Relaxed structures from a DFT study of Al on Ga's site in GaN (P63mc)

They can include metastable forms and reference structures, such as a clean host or a free molecule. Learned potentials proposed many of the starting structures, and made any amorphous part.

A periodic cell (AlGa35N36), relaxed in r2SCAN:
72
Lattice="9.5516 0 0 4.7758 8.2719 0 0 0 10.3689" pbc="T T T"
Ga 4.785 4.6 0.002
Ga 7.974 4.591 -0.001
Ga 6.372 7.365 -0.001
Ga 9.559 7.356 0.002
Ga 12.747 7.363 -0.001
N 9.555 1.837 1.881
N 3.187 1.836 1.951
N 6.37 1.836 1.951
N 4.778 4.593 1.955
N 7.963 4.593 1.952
N 11.146 4.593 1.952
N 6.371 7.351 1.952
N 9.554 7.351 1.955
N 12.738 7.35 1.953
Ga 1.586 0.924 2.576
Ga 4.779 0.918 2.591
Ga 7.972 0.924 2.576
Ga 3.186 3.674 2.591
Ga 6.371 3.674 2.591
Ga 9.555 3.663 2.578
Ga 4.779 6.433 2.591
Ga 7.962 6.431 2.591
Ga 11.146 6.431 2.592
N 1.597 0.924 4.532
N 4.784 0.923 4.546
N 7.971 0.923 4.533
N 3.191 3.679 4.547
N 6.377 3.679 4.546
N 9.559 3.675 4.534
N 4.785 6.438 4.546
N 7.967 6.436 4.546
N 11.152 6.436 4.546
Ga 3.188 1.839 5.183
Ga 6.379 1.839 5.183
Ga 9.559 1.84 5.183
Ga 4.784 4.599 5.184
Ga 7.971 4.596 5.185
Ga 11.148 4.596 5.184
Ga 6.376 7.361 5.185
Ga 9.559 7.356 5.184
Ga 12.743 7.359 5.184
N 3.182 1.835 7.14
N 6.375 1.834 7.14
N 9.554 1.836 7.133
N 4.778 4.594 7.137
N 7.967 4.591 7.142
N 11.142 4.591 7.141
N 6.371 7.356 7.142
N 9.554 7.35 7.138
N 12.738 7.355 7.141
Ga 1.59 0.922 7.788
Ga 4.778 0.917 7.772
Ga 7.967 0.92 7.787
Ga 3.186 3.675 7.774
Ga 6.371 3.675 7.774
Ga 9.555 3.668 7.789
Ga 4.779 6.433 7.775
Ga 7.963 6.432 7.775
Ga 11.146 6.432 7.774
N 4.782 0.923 9.727
N 3.194 3.681 9.727
N 6.376 3.68 9.728
N 4.784 6.438 9.728
N 7.966 6.436 9.73
N 11.152 6.436 9.73
N 8.015 0.949 9.751
N 1.552 0.954 9.751
N 9.562 3.621 9.752
Ga 3.182 1.842 10.367
Ga 6.384 1.839 10.367
Al 9.557 1.839 10.362
Ga 11.146 4.59 10.367

A periodic cell (AlGa35N36, charge +2), relaxed in r2SCAN:
72
Lattice="9.5516 0 0 4.7758 8.2719 0 0 0 10.3689" pbc="T T T"
Ga 4.782 4.549 0.033
Ga 7.956 4.677 0.015
Ga 11.153 4.672 0.016
Ga 6.279 7.292 0.007
Ga 12.838 7.284 0.008
Ga 9.558 7.356 0.027
Ga 3.346 1.962 0.103
Ga 6.22 1.963 0.101
Al 9.548 2.099 0.154
N 6.35 7.365 1.941
N 12.753 7.363 1.939
N 3.175 1.832 1.97
N 6.377 1.834 1.969
N 9.548 1.911 1.973
N 4.776 4.565 1.971
N 7.946 4.624 1.956
N 11.154 4.622 1.956
N 9.553 7.362 1.963
Ga 1.565 0.916 2.598
Ga 4.776 0.896 2.648
Ga 7.984 0.915 2.599
Ga 3.167 3.697 2.64
Ga 6.383 3.697 2.64
Ga 9.55 3.755 2.635
Ga 4.777 6.42 2.604
Ga 7.949 6.459 2.606
Ga 11.155 6.457 2.606
N 1.589 0.921 4.533
N 7.971 0.921 4.533
N 4.781 6.417 4.541
N 11.151 6.45 4.548
N 7.961 6.45 4.548
N 4.78 0.935 4.582
N 3.177 3.668 4.575
N 6.384 3.668 4.575
N 9.555 3.725 4.553
Ga 9.556 1.88 5.127
Ga 3.166 1.831 5.205
Ga 6.394 1.831 5.206
Ga 4.78 4.583 5.189
Ga 7.963 4.621 5.204
Ga 11.148 4.62 5.203
Ga 6.362 7.351 5.172
Ga 9.556 7.352 5.192
Ga 12.75 7.351 5.171
N 9.548 1.906 7.047
N 4.776 4.54 7.138
N 6.345 7.334 7.122
N 12.758 7.33 7.121
N 9.552 7.353 7.146
N 3.146 1.803 7.193
N 6.408 1.802 7.194
N 7.954 4.614 7.158
N 11.148 4.613 7.158
Ga 1.492 0.902 7.689
Ga 8.059 0.897 7.692
Ga 4.776 0.91 7.751
Ga 3.167 3.663 7.758
Ga 6.384 3.663 7.758
Ga 9.551 3.703 7.769
Ga 4.777 6.378 7.755
Ga 7.949 6.456 7.766
Ga 11.155 6.455 7.764
N 0.872 0.749 9.597
N 8.694 0.726 9.595
N 4.784 0.926 9.729
N 3.149 3.664 9.725
N 6.412 3.666 9.724
N 9.554 3.759 9.748
N 4.785 6.287 9.707
N 7.936 6.516 9.729
N 11.179 6.514 9.729

A periodic cell (AlGa69N70), relaxed in r2SCAN:
140
Lattice="9.5516 5.5146 -5.1844 3.1839 11.0292 5.1844 11.1435 -2.7573 5.1844" pbc="T T T"
N 9.551 7.353 -3.288
N 7.961 4.595 -3.231
N 11.144 4.595 -3.234
Ga 6.368 3.679 -2.59
Ga 9.552 3.675 -2.593
Ga 7.966 6.438 -2.603
Ga 11.138 6.438 -2.607
N 11.14 6.435 -0.65
N 9.552 9.186 -0.65
N 1.548 0.944 -0.624
N 6.365 3.675 -0.638
N 9.552 3.673 -0.64
N 12.74 3.675 -0.64
N 15.931 3.677 -0.633
N 7.963 6.436 -0.647
N 14.328 6.432 -0.636
N 12.737 9.191 -0.638
N 11.144 11.948 -0.636
Ga 3.17 1.839 0
Ga 6.36 1.838 0
Ga 9.55 1.835 -0.002
Ga 12.733 1.836 -0.002
Ga 4.773 4.594 0.001
Ga 7.958 4.595 -0.008
Ga 11.145 4.596 -0.01
Ga 14.331 4.594 0.001
Ga 17.526 4.598 0.002
Ga 6.367 7.352 -0.008
Ga 9.552 7.353 -0.001
Ga 12.733 7.351 -0.004
Ga 15.921 7.353 0
Ga 7.961 10.111 -0.01
Ga 11.142 10.108 -0.004
Ga 14.33 10.111 -0.001
Ga 12.737 12.867 0
N 7.96 4.597 1.947
N 11.145 4.598 1.946
N 6.369 7.353 1.947
N 7.962 10.111 1.946
N 4.778 -0.918 1.955
N 3.185 1.84 1.953
N 6.366 1.838 1.953
N 9.553 1.837 1.954
N 12.732 1.837 1.954
N 15.918 1.838 1.954
N 1.594 4.597 1.953
N 4.776 4.596 1.953
N 14.328 4.595 1.955
N 17.511 4.597 1.954
N 9.553 7.354 1.952
N 12.734 7.352 1.95
N 15.917 7.353 1.953
N 19.103 7.355 1.951
N 11.142 10.111 1.951
N 14.327 10.11 1.952
N 17.513 10.111 1.951
N 9.55 12.869 1.955
N 12.734 12.866 1.953
N 15.92 12.869 1.951
Ga 4.774 0.92 2.596
Ga 7.959 0.921 2.593
Ga 11.142 0.913 2.599
Ga 14.326 0.919 2.592
Ga 3.185 3.678 2.594
Ga 6.369 3.677 2.591
Ga 9.553 3.678 2.586
Ga 12.734 3.676 2.591
Ga 15.921 3.677 2.594
Ga 4.777 6.435 2.591
Ga 7.96 6.435 2.589
Ga 11.144 6.434 2.593
Ga 14.326 6.434 2.594
Ga 17.51 6.437 2.591
Ga 20.696 6.428 2.578
Ga 6.369 9.193 2.586
Ga 9.551 9.193 2.593
Ga 12.734 9.191 2.59
Ga 15.92 9.192 2.591
Ga 19.105 9.192 2.591
Ga 7.957 11.948 2.59
Ga 11.142 11.948 2.594
Ga 14.328 11.949 2.59
Ga 17.512 11.949 2.592
Ga 15.92 14.708 2.591
N 7.96 0.92 4.545
N 14.327 0.918 4.544
N 6.371 3.676 4.544
N 9.558 3.669 4.541
N 12.731 3.666 4.545
N 15.917 3.674 4.546
N 4.779 6.434 4.544
N 7.963 6.434 4.544
N 11.145 6.433 4.548
N 14.324 6.43 4.548
N 17.509 6.435 4.544
N 3.186 9.189 4.545
N 6.365 9.198 4.541
N 9.552 9.192 4.548
N 12.733 9.189 4.543
N 15.918 9.19 4.542
N 19.105 9.194 4.545
N 7.949 11.949 4.545
N 11.138 11.946 4.549
N 14.326 11.946 4.542
N 17.512 11.948 4.546
N 9.597 -1.813 4.564
N 11.144 0.869 4.56
N 20.702 11.956 4.551
Al 11.144 -0.918 5.181
Ga 9.559 1.829 5.182
Ga 12.729 1.826 5.184
Ga 7.965 4.594 5.182
Ga 11.145 4.595 5.186
Ga 14.324 4.59 5.185
Ga 6.369 7.357 5.182
Ga 9.553 7.354 5.188
Ga 12.735 7.355 5.19
Ga 15.916 7.353 5.183
Ga 4.772 10.12 5.181
Ga 7.959 10.112 5.186
Ga 11.145 10.109 5.19
Ga 14.324 10.108 5.179
Ga 17.509 10.108 5.182
Ga 20.696 10.113 5.186
Ga 19.103 12.867 5.186
Ga 22.296 12.878 5.186
N 11.146 4.598 7.139
N 14.326 4.595 7.138
N 9.553 7.354 7.141
N 12.736 7.357 7.145
N 15.919 7.356 7.139
N 11.146 10.109 7.145
N 14.326 10.111 7.13
N 17.507 10.109 7.139
Ga 12.735 3.675 7.78
Ga 11.144 6.435 7.782
Ga 14.328 6.433 7.778
Ga 9.553 9.192 7.782
Ga 12.742 9.195 7.787
Ga 15.912 9.194 7.784

A periodic cell (AlGa35N36), relaxed in HSE06:
72
Lattice="9.5516 0 0 4.7758 8.2719 0 0 0 10.3689" pbc="T T T"
Ga 6.382 1.843 0
Ga 9.559 7.355 0.001
N 9.554 1.836 1.899
N 3.188 1.837 1.953
N 6.369 1.837 1.954
N 4.779 4.594 1.953
N 7.962 4.595 1.951
N 11.148 4.595 1.952
N 6.371 7.35 1.951
N 12.738 7.35 1.952
N 9.555 7.351 1.954
Ga 1.59 0.921 2.578
Ga 4.779 0.918 2.593
Ga 7.967 0.92 2.579
Ga 3.188 3.676 2.591
Ga 6.371 3.676 2.591
Ga 9.555 3.669 2.577
Ga 4.779 6.432 2.591
Ga 7.963 6.433 2.592
Ga 11.147 6.432 2.592
N 1.597 0.924 4.536
N 4.783 0.923 4.548
N 7.971 0.924 4.537
N 3.191 3.679 4.546
N 6.376 3.678 4.546
N 9.56 3.675 4.535
N 4.784 6.437 4.546
N 7.967 6.436 4.547
N 11.152 6.436 4.548
Ga 3.188 1.84 5.182
Ga 6.378 1.84 5.183
Ga 9.559 1.841 5.183
Ga 4.783 4.598 5.181
Ga 7.97 4.596 5.181
Ga 11.149 4.596 5.182
Ga 6.375 7.359 5.181
Ga 9.559 7.355 5.183
Ga 12.743 7.358 5.182
N 3.184 1.834 7.14
N 6.373 1.834 7.141
N 9.554 1.836 7.133
N 4.779 4.594 7.135
N 7.966 4.593 7.139
N 11.144 4.592 7.139
N 6.371 7.355 7.139
N 9.555 7.351 7.137
N 12.738 7.355 7.139
Ga 1.591 0.921 7.786
Ga 4.779 0.917 7.777
Ga 7.967 0.92 7.786
Ga 3.188 3.675 7.775
Ga 6.371 3.675 7.775
Ga 9.555 3.669 7.785
Ga 4.779 6.433 7.775
Ga 7.963 6.433 7.775
Ga 11.146 6.433 7.775
N 1.562 0.947 9.747
N 4.784 0.923 9.732
N 8.003 0.943 9.748
N 9.562 3.634 9.746
N 3.193 3.68 9.728
N 6.375 3.68 9.728
N 4.784 6.436 9.728
N 7.967 6.436 9.731
N 11.152 6.435 9.731
Ga 3.184 1.843 10.368
Al 9.557 1.839 10.364
Ga 4.784 4.598 10.367
Ga 7.97 4.591 10.367
Ga 11.149 4.59 10.367
Ga 6.371 7.361 10.366
Ga 12.747 7.36 10.367

A periodic cell (AlGa35N36, charge +2), relaxed in HSE06:
72
Lattice="9.5516 0 0 4.7758 8.2719 0 0 0 10.3689" pbc="T T T"
Ga 4.781 4.556 0.028
Ga 7.959 4.675 0.013
Ga 11.151 4.672 0.013
Ga 6.278 7.293 0.004
Ga 12.838 7.285 0.007
Ga 9.557 7.357 0.031
Ga 3.352 1.969 0.112
Ga 6.214 1.969 0.108
Al 9.548 2.093 0.153
N 6.349 7.365 1.939
N 12.756 7.362 1.939
N 3.176 1.832 1.971
N 6.377 1.833 1.969
N 9.549 1.908 1.974
N 4.776 4.564 1.967
N 7.947 4.625 1.954
N 11.154 4.623 1.954
N 9.552 7.364 1.968
Ga 1.565 0.915 2.6
Ga 7.986 0.914 2.6
Ga 3.166 3.699 2.638
Ga 6.385 3.699 2.638
Ga 9.55 3.752 2.628
Ga 4.778 6.418 2.605
Ga 7.948 6.459 2.605
Ga 11.155 6.457 2.605
Ga 4.777 0.897 2.653
N 1.593 0.923 4.535
N 7.967 0.919 4.535
N 9.555 3.725 4.547
N 4.782 6.413 4.54
N 11.15 6.449 4.548
N 7.963 6.451 4.548
N 4.781 0.935 4.585
N 3.177 3.669 4.572
N 6.384 3.668 4.572
Ga 9.555 1.879 5.122
Ga 3.169 1.834 5.209
Ga 6.392 1.833 5.209
Ga 4.78 4.58 5.19
Ga 7.963 4.62 5.202
Ga 11.148 4.619 5.202
Ga 6.362 7.349 5.169
Ga 12.751 7.346 5.17
Ga 9.556 7.353 5.196
N 9.549 1.905 7.043
N 4.776 4.543 7.14
N 6.347 7.336 7.118
N 12.756 7.332 7.119
N 3.145 1.802 7.197
N 6.407 1.801 7.197
N 7.954 4.614 7.157
N 11.147 4.612 7.158
N 9.552 7.354 7.152
Ga 1.491 0.901 7.686
Ga 8.06 0.897 7.689
Ga 4.776 0.91 7.754
Ga 3.168 3.663 7.757
Ga 6.384 3.662 7.757
Ga 9.55 3.703 7.767
Ga 4.777 6.383 7.751
Ga 7.947 6.456 7.767
Ga 11.155 6.454 7.767
N 0.866 0.743 9.591
N 8.695 0.724 9.591
N 4.783 0.933 9.739
N 3.149 3.661 9.729
N 6.412 3.663 9.727
N 9.555 3.755 9.748
N 4.785 6.291 9.706
N 7.936 6.515 9.732
N 11.178 6.515 9.732

A periodic cell (AlGa35N36), relaxed in DD-RSH-CAM:
72
Lattice="9.5516 0 0 4.7758 8.2719 0 0 0 10.3689" pbc="T T T"
Ga 6.383 1.843 -0.001
Ga 9.559 7.355 0
N 9.553 1.836 1.897
N 3.188 1.837 1.954
N 6.369 1.837 1.954
N 4.779 4.594 1.953
N 7.961 4.595 1.952
N 11.148 4.595 1.953
N 6.371 7.349 1.951
N 12.738 7.349 1.952
N 9.555 7.351 1.955
Ga 1.589 0.92 2.576
Ga 4.779 0.918 2.593
Ga 7.968 0.92 2.578
Ga 3.188 3.676 2.59
Ga 6.371 3.676 2.591
Ga 9.555 3.669 2.576
Ga 4.779 6.432 2.591
Ga 7.962 6.433 2.592
Ga 11.147 6.432 2.592
N 1.597 0.924 4.535
N 4.784 0.923 4.549
N 7.971 0.924 4.537
N 3.191 3.679 4.547
N 6.376 3.678 4.547
N 9.56 3.675 4.534
N 4.784 6.437 4.547
N 7.968 6.436 4.548
N 11.152 6.436 4.548
Ga 3.188 1.84 5.182
Ga 6.378 1.84 5.182
Ga 9.559 1.841 5.182
Ga 4.783 4.598 5.181
Ga 7.97 4.596 5.181
Ga 11.149 4.596 5.181
Ga 6.375 7.359 5.181
Ga 9.559 7.355 5.183
Ga 12.743 7.359 5.181
N 3.184 1.834 7.141
N 6.373 1.834 7.141
N 9.554 1.836 7.133
N 4.779 4.594 7.135
N 7.966 4.592 7.14
N 11.143 4.592 7.14
N 6.371 7.355 7.14
N 9.554 7.351 7.138
N 12.738 7.355 7.14
Ga 1.59 0.921 7.786
Ga 4.779 0.917 7.777
Ga 7.968 0.921 7.786
Ga 3.188 3.675 7.774
Ga 6.371 3.675 7.775
Ga 9.555 3.668 7.785
Ga 4.779 6.433 7.774
Ga 7.963 6.433 7.775
Ga 11.146 6.433 7.775
N 1.559 0.948 9.749
N 4.784 0.923 9.733
N 8.006 0.945 9.75
N 9.562 3.631 9.748
N 3.193 3.68 9.728
N 6.375 3.68 9.728
N 4.784 6.436 9.728
N 7.967 6.436 9.731
N 11.152 6.435 9.731
Ga 3.183 1.843 10.367
Al 9.557 1.84 10.364
Ga 4.784 4.598 10.366
Ga 7.97 4.59 10.366
Ga 11.149 4.589 10.367
Ga 6.371 7.362 10.366
Ga 12.748 7.361 10.367

A periodic cell (AlGa35N36, charge +2), relaxed in DD-RSH-CAM:
72
Lattice="9.5516 0 0 4.7758 8.2719 0 0 0 10.3689" pbc="T T T"
Ga 4.781 4.56 0.027
Ga 7.959 4.672 0.013
Ga 11.15 4.669 0.013
Ga 6.276 7.292 0.004
Ga 12.84 7.284 0.007
Ga 9.557 7.357 0.031
Ga 3.351 1.969 0.112
Ga 6.215 1.968 0.108
Al 9.548 2.087 0.15
N 6.349 7.366 1.94
N 12.755 7.362 1.94
N 3.176 1.833 1.972
N 6.376 1.834 1.971
N 9.549 1.908 1.969
N 4.776 4.564 1.967
N 7.947 4.625 1.954
N 11.154 4.623 1.955
N 9.552 7.365 1.969
Ga 1.565 0.917 2.599
Ga 7.986 0.915 2.599
Ga 3.166 3.7 2.638
Ga 6.385 3.7 2.638
Ga 9.55 3.751 2.625
Ga 4.778 6.419 2.605
Ga 7.948 6.459 2.605
Ga 11.155 6.457 2.605
Ga 4.777 0.897 2.654
N 1.593 0.923 4.534
N 7.968 0.92 4.534
N 9.556 3.726 4.546
N 4.782 6.413 4.541
N 11.15 6.45 4.549
N 7.963 6.451 4.548
N 4.781 0.935 4.587
N 3.177 3.67 4.573
N 6.385 3.669 4.573
Ga 9.555 1.88 5.119
Ga 3.169 1.835 5.208
Ga 6.392 1.834 5.208
Ga 4.78 4.58 5.191
Ga 7.964 4.62 5.202
Ga 11.147 4.619 5.202
Ga 6.362 7.349 5.168
Ga 12.751 7.347 5.169
Ga 9.556 7.353 5.196
N 9.549 1.906 7.04
N 4.776 4.543 7.141
N 6.347 7.335 7.118
N 12.756 7.331 7.119
N 3.144 1.802 7.197
N 6.408 1.8 7.198
N 7.954 4.614 7.159
N 11.147 4.611 7.159
N 9.552 7.353 7.153
Ga 1.488 0.902 7.683
Ga 8.063 0.897 7.685
Ga 4.776 0.91 7.754
Ga 3.168 3.662 7.758
Ga 6.384 3.662 7.758
Ga 9.55 3.702 7.767
Ga 4.777 6.383 7.751
Ga 7.947 6.456 7.767
Ga 11.156 6.454 7.767
N 0.867 0.745 9.591
N 8.694 0.725 9.59
N 4.783 0.934 9.74
N 3.151 3.663 9.73
N 6.41 3.664 9.729
N 4.785 6.293 9.705
N 7.936 6.514 9.734
N 11.178 6.514 9.734
N 9.555 3.748 9.751
